Relaxed structures: SrSnO3

The crystal structure of SrSnO3 was changed from Pm-3m to P4/mbm or I4/mcm. The composition was held, and the atoms and the lattice relaxed within each structure's symmetry.

SrSnO3 (P4/mbm), unstable to distortion according to a learned potential, relaxed in PBE (GPAW):
{"group": "P4/mbm", "cell": {"a": 5.733, "c": 4.166}, "sites": [["O", "2a", 0, 0, 0], ["O", "4h", 0.197, 0.303, 0.5], ["Sn", "2b", 0, 0, 0.5], ["Sr", "2d", 0, 0.5, 0]]}

SrSnO3 (I4/mcm), unstable to distortion according to a learned potential, relaxed in PBE (GPAW):
{"group": "I4/mcm", "cell": {"a": 5.73, "c": 8.321}, "sites": [["O", "4a", 0, 0, 0.25], ["O", "8h", 0.1949, 0.3051, 0.5], ["Sn", "4c", 0, 0, 0], ["Sr", "4b", 0, 0.5, 0.25]]}
